AlIn5P2As3Sb (Cm)

AlIn5P2As3Sb was built from Ga6P2As3Sb (Cm; itself made from GaAs by substitution) by replacing Ga by In, then replacing 16.7% of the In by Al in an ordered pattern.

We optimised the atoms and lattice with plane-wave r2SCAN in VASP, keeping the symmetry. We then ran the hybrid B3LYP (VASP) on the result. For comparison we relaxed it with PBEsol (VASP).

Computing times, on virtual CPUs of a shared server
Method | k-points | One run
r2SCAN (VASP) | 6×3×6 | 3.5 min on 6 CPUs
PBEsol (VASP) | 6×3×6 | 3 min on 4 CPUs
B3LYP (VASP) | 3×2×3 | 3 min on 12 CPUs
One run is the wall time to compute the 12-atom cell from scratch, at fixed geometry with those k-points, plus any analysis of its bands, orbitals and charges, which differs between methods.

The formation energy's elemental references include orthorhombic P.

The crystal is monoclinic (Cm). Its primitive cell in POSCAR format:
AlIn5P2As3Sb
1.0
0 4.2623 0
-1.9698 0 8.3482
9.2723 -2.1312 -0.0198
P Al In As Sb
2 1 5 3 1
Direct
0.575 0.0356 0.1501
0.2472 0.8835 0.4944
0.0047 0.0003 0.0094
0.6679 0.8543 0.3357
0.3291 0.6786 0.6581
0.9895 0.4985 0.9789
0.6684 0.3116 0.3369
0.338 0.1553 0.6761
0.2556 0.3692 0.5111
0.9229 0.1915 0.8458
0.9166 0.7296 0.8331
0.5852 0.542 0.1704

Band gap (eV): r2SCAN gives 0.23, B3LYP gives 0.81, PBEsol gives 0.00
Formation energy (eV/atom): r2SCAN gives −0.364, PBEsol gives −0.187
Volume per atom (Å³): r2SCAN gives 27.48, PBEsol gives 27.22

The r2SCAN gap is so narrow that the bands may be crossed or inverted. The tight-binding model GFN1-xTB has no result, as it failed a test of convergence.

At 0 K, the machine-learned potential PET-MAD-S 1.6 finds no imaginary vibration in a supercell of 24 atoms. Its r2SCAN energy of mixing from In6P2As3Sb and Al6P2As3Sb in the Cm structure is +15 meV/atom.